Computed properties of Ta2GeSeTe (P3m1)

This crystal was built from Ta2CSeTe (P3m1) by replacing C by Ge.

How was it computed?
VASP relaxed the cell in r2SCAN+D3(BJ), with PBE PAW potentials (Ge_d, Se, Te, Ta_pv), a 520 eV cutoff, Gaussian smearing of 0.1 eV. That geometry also served for the hybrid HSE06+D3(BJ) (VASP). A copy was also relaxed with rev-vdW-DF2 (VASP) and LDA (Quantum ESPRESSO).

Computing times, on virtual CPUs of a shared Intel Xeon server
Method | k-points | One run
r2SCAN+D3(BJ) (VASP) | 11×11×4 | not given
r2SCAN+D3(BJ) (GPAW) | 11×11×4 | 1.7 min on 4 CPUs
rev-vdW-DF2 (VASP) | 11×11×4 | not given
LDA (Quantum ESPRESSO) | 11×11×4 | not given
r2SCAN+rVV10 (VASP) | 11×11×4 | not given
HSE06+D3(BJ) (VASP) | 10×10×4 | not given
One run is the wall time to compute the 5-atom cell from scratch, at fixed geometry with those k-points, plus any analysis of its bands, orbitals and charges, which differs between methods. HSE06+D3(BJ) (VASP) takes its exact exchange from every second k-point along each axis.

HSE06+D3(BJ) tends to make a metal's bands too wide and its moments too large, so a GGA is often nearer to measurement. The density of states is a broadened average over interpolated bands, and can be 20% or more from the value at the Fermi level itself.

What does the calculation predict?
Formation energy (eV/atom): r2SCAN+D3(BJ) gives −0.389, rev-vdW-DF2 gives −0.316
Volume per atom (Å³): r2SCAN+D3(BJ) gives 22.20, rev-vdW-DF2 gives 22.32, LDA gives 21.09
Bulk modulus (GPa): r2SCAN+D3(BJ) gives 54, rev-vdW-DF2 gives 51
Density of states at E_F (states/eV per atom): r2SCAN+D3(BJ) gives 0.31, HSE06+D3(BJ) gives 0.23, rev-vdW-DF2 gives 0.32, LDA gives 0.30
Shear modulus (GPa): r2SCAN+D3(BJ) gives 30, rev-vdW-DF2 gives 28
Highest phonon at Γ (cm⁻¹): rev-vdW-DF2 gives 269

It has no band gap in r2SCAN+D3(BJ), and the states at the Fermi level are mainly Ta d. It has none in HSE06+D3(BJ) either.

What is known of its stability?
At 0 K, rev-vdW-DF2 finds no imaginary vibration at the zone centre.

Where are the atoms?
Trigonal, P3m1 (No. 156), with a = 3.684 Å, c = 9.446 Å
Ge 1c (2/3, 1/3, 0.115)
Se 1b (1/3, 2/3, 0.798)
Te 1a (0, 0, 0.459)
Ta 1a (0, 0, 0.965), 1b (1/3, 2/3, 0.262)